Relaxed structures: Ga4Al4NP7

In Ga4Al4NP7, one Ga atom in 8 (site 3 of 4) was replaced by Hg or Pb. All runs used one cell of 32 atoms, in which the atoms and the lattice relaxed.

Hg substituting for Ga (site 3 of 4) in Ga4Al4NP7 (P1), 1 in 8, relaxed in r2SCAN:
32
Lattice="0.5741 -3.7935 -6.5331 -0.5703 -3.8236 6.551 -12.4865 1.9106 -0.0207" pbc="T T T"
Ga -5.477 -3.74 -4.849
N -3.584 -3.529 -4.557
Al -8.994 -1.886 -4.129
P -6.658 -1.887 -3.938
Al -12.131 -3.803 -3.236
P -9.777 -3.807 -3.04
Al -3.033 -3.77 -2.77
P -0.662 -3.793 -2.303
Ga -6.101 -1.897 -1.664
P -3.82 -1.895 -1.529
P -3.739 -5.701 -1.44
Al -9.228 -3.807 -0.764
Al -9.276 0.018 -0.783
P -6.915 0.027 -0.554
P -6.883 -3.814 -0.54
Ga -0.107 -3.818 -0.012
P -10.254 -5.685 0.186
P -10.216 -1.906 0.184
Hg -3.291 -2.048 0.903
Ga -3.434 -5.723 1.094
P -1.026 -5.699 1.074
P -0.831 -1.893 1.088
Ga -6.065 -3.864 1.701
N -4.158 -4.059 1.989
Al -9.464 -1.901 2.405
P -7.082 -1.9 2.586
Al -12.735 -3.801 3.264
P -10.38 -3.783 3.479
Al -3.617 -3.846 3.79
P -1.257 -3.816 4.236
Ga -6.609 -1.915 4.877
Ga -0.712 -3.8 6.52

Hg substituting for Ga (site 3 of 4) in Ga4Al4NP7 (P1), 1 in 8, relaxed in PBEsol (doubtful: it relaxed to a cell whose proportions differ from the given one's by over 8%):
32
Lattice="0.571 -3.7837 -6.5245 -0.5677 -3.7957 6.5318 -12.4691 1.9002 -0.0219" pbc="T T T"
Ga -5.477 -3.731 -4.852
N -3.573 -3.545 -4.571
Al -8.978 -1.887 -4.134
P -6.644 -1.885 -3.944
Al -12.102 -3.792 -3.235
P -9.753 -3.802 -3.037
Al -3.035 -3.756 -2.767
P -0.67 -3.784 -2.303
Ga -6.084 -1.887 -1.677
P -3.803 -1.891 -1.504
P -3.731 -5.681 -1.439
Al -9.21 -3.791 -0.763
Al -9.259 0.011 -0.778
P -6.903 0.019 -0.554
P -6.869 -3.797 -0.546
Ga -0.126 -3.803 -0.018
P -10.256 -5.664 0.172
P -10.223 -1.903 0.177
Hg -3.316 -1.91 0.943
Ga -3.427 -5.684 1.074
P -1.03 -5.681 1.068
P -0.854 -1.895 1.093
Ga -6.042 -3.841 1.679
N -4.14 -4.027 1.959
Al -9.441 -1.894 2.385
P -7.065 -1.894 2.569
Al -12.707 -3.781 3.25
P -10.356 -3.766 3.467
Al -3.613 -3.823 3.764
P -1.261 -3.797 4.224
Ga -6.599 -1.901 4.858
Ga -0.718 -3.783 6.503

Pb substituting for Ga (site 3 of 4) in Ga4Al4NP7 (P1), 1 in 8, spin-polarized, relaxed in r2SCAN:
32
Lattice="0.5944 -3.8533 -6.5607 -0.5941 -3.8525 6.5603 -12.4308 1.9269 0.0306" pbc="T T T"
Ga -5.51 -3.775 -4.824
N -3.558 -3.557 -4.537
Al -8.943 -1.923 -4.105
P -6.608 -1.925 -3.883
Al -12.061 -3.862 -3.252
P -9.713 -3.873 -3.041
Al -3.009 -3.82 -2.721
P -0.63 -3.858 -2.365
Ga -6.106 -1.922 -1.608
P -3.782 -1.926 -1.559
P -3.715 -5.78 -1.451
Al -9.185 -3.859 -0.751
Al -9.228 0.007 -0.752
P -6.839 -3.873 -0.52
P -6.867 0.021 -0.52
Ga -0.098 -3.9 -0.07
P -10.182 -5.763 0.202
P -10.155 -1.942 0.203
P -1.01 -5.777 1.044
P -0.78 -1.929 1.006
Ga -3.413 -5.778 1.087
Pb -3.424 -1.927 1.069
Ga -6.101 -3.931 1.738
N -4.151 -4.148 2.023
Al -9.432 -1.93 2.44
P -7.05 -1.927 2.625
Al -12.685 -3.844 3.298
P -10.333 -3.833 3.51
Al -3.609 -3.885 3.84
P -1.243 -3.848 4.197
Ga -6.624 -1.929 4.922
Ga -0.711 -3.805 6.488

Pb substituting for Ga (site 3 of 4) in Ga4Al4NP7 (P1), 1 in 8, spin-polarized, relaxed in PBEsol (doubtful: it relaxed to a cell whose proportions differ from the given one's by over 8%):
32
Lattice="0.5902 -3.8456 -6.5433 -0.5898 -3.8449 6.543 -12.4007 1.9234 0.0252" pbc="T T T"
Ga -5.493 -3.766 -4.816
N -3.543 -3.557 -4.54
Al -8.925 -1.92 -4.101
P -6.592 -1.921 -3.879
Al -12.025 -3.855 -3.244
P -9.68 -3.868 -3.033
Al -3.005 -3.816 -2.716
P -0.632 -3.85 -2.362
Ga -6.095 -1.917 -1.605
P -3.772 -1.923 -1.544
P -3.701 -5.768 -1.442
Al -9.162 -3.852 -0.745
Al -9.208 0.008 -0.747
P -6.82 -3.866 -0.52
P -6.85 0.023 -0.519
Ga -0.112 -3.896 -0.073
P -10.174 -5.751 0.196
P -10.145 -1.938 0.196
P -1.013 -5.765 1.044
P -0.779 -1.925 1.005
Ga -3.405 -5.767 1.081
Pb -3.417 -1.924 1.081
Ga -6.08 -3.923 1.728
N -4.133 -4.133 2.003
Al -9.4 -1.925 2.423
P -7.021 -1.923 2.606
Al -12.643 -3.835 3.287
P -10.295 -3.822 3.499
Al -3.604 -3.874 3.827
P -1.244 -3.841 4.183
Ga -6.607 -1.926 4.903
Ga -0.722 -3.795 6.467
